Relaxed structures: TaPt

In TaPt, every Pt atom was replaced by Ni or Au. Each began in the structure of TaPt, and the atoms and the lattice relaxed within its symmetry.

TaPt (P4/mmm), relaxed in MS0 (VASP):
{"group": "P4/mmm", "cell": {"a": 2.775, "c": 4.075}, "sites": [["Pt", "1d", 0.5, 0.5, 0.5], ["Ta", "1a", 0, 0, 0]]}

TaPt (P4/mmm), relaxed in TPSS (VASP):
{"group": "P4/mmm", "cell": {"a": 2.808, "c": 4.102}, "sites": [["Pt", "1d", 0.5, 0.5, 0.5], ["Ta", "1a", 0, 0, 0]]}

TaNi (P4/mmm), relaxed in LDA (our DFT code):
{"group": "P4/mmm", "cell": {"a": 2.701, "c": 3.693}, "sites": [["Ni", "1d", 0.5, 0.5, 0.5], ["Ta", "1a", 0, 0, 0]]}

TaNi (P4/mmm), relaxed in MS0 (VASP):
{"group": "P4/mmm", "cell": {"a": 2.706, "c": 3.751}, "sites": [["Ni", "1d", 0.5, 0.5, 0.5], ["Ta", "1a", 0, 0, 0]]}

TaNi (P4/mmm), relaxed in TPSS (VASP):
{"group": "P4/mmm", "cell": {"a": 2.751, "c": 3.715}, "sites": [["Ni", "1d", 0.5, 0.5, 0.5], ["Ta", "1a", 0, 0, 0]]}

TaNi (P4/mmm), relaxed in HISS (our DFT code):
{"group": "P4/mmm", "cell": {"a": 2.71, "c": 3.776}, "sites": [["Ni", "1d", 0.5, 0.5, 0.5], ["Ta", "1a", 0, 0, 0]]}

TaAu (P4/mmm), relaxed in MS0 (VASP):
{"group": "P4/mmm", "cell": {"a": 2.86, "c": 4.11}, "sites": [["Au", "1d", 0.5, 0.5, 0.5], ["Ta", "1a", 0, 0, 0]]}

TaAu (P4/mmm), relaxed in TPSS (VASP):
{"group": "P4/mmm", "cell": {"a": 2.891, "c": 4.145}, "sites": [["Au", "1d", 0.5, 0.5, 0.5], ["Ta", "1a", 0, 0, 0]]}

TaAu (P4/mmm), relaxed in HISS (our DFT code):
{"group": "P4/mmm", "cell": {"a": 2.878, "c": 4.162}, "sites": [["Au", "1d", 0.5, 0.5, 0.5], ["Ta", "1a", 0, 0, 0]]}

TaAu (P4/mmm), held on the lattice of TaPt, relaxed in LDA (our DFT code):
{"group": "P4/mmm", "cell": {"a": 2.771, "c": 4.054}, "sites": [["Au", "1d", 0.5, 0.5, 0.5], ["Ta", "1a", 0, 0, 0]]}

TaAu (P4/mmm), held on the lattice of TaPt, relaxed in MS0 (VASP):
{"group": "P4/mmm", "cell": {"a": 2.775, "c": 4.075}, "sites": [["Au", "1d", 0.5, 0.5, 0.5], ["Ta", "1a", 0, 0, 0]]}

TaAu (P4/mmm), held on the lattice of TaPt, relaxed in TPSS (VASP):
{"group": "P4/mmm", "cell": {"a": 2.808, "c": 4.102}, "sites": [["Au", "1d", 0.5, 0.5, 0.5], ["Ta", "1a", 0, 0, 0]]}

TaAu (P4/mmm), held on the lattice of TaPt, relaxed in HSE06 (our DFT code):
{"group": "P4/mmm", "cell": {"a": 2.796, "c": 4.107}, "sites": [["Au", "1d", 0.5, 0.5, 0.5], ["Ta", "1a", 0, 0, 0]]}

TaAu (P4/mmm), held on the lattice of TaPt, relaxed in HISS (our DFT code):
{"group": "P4/mmm", "cell": {"a": 2.784, "c": 4.106}, "sites": [["Au", "1d", 0.5, 0.5, 0.5], ["Ta", "1a", 0, 0, 0]]}
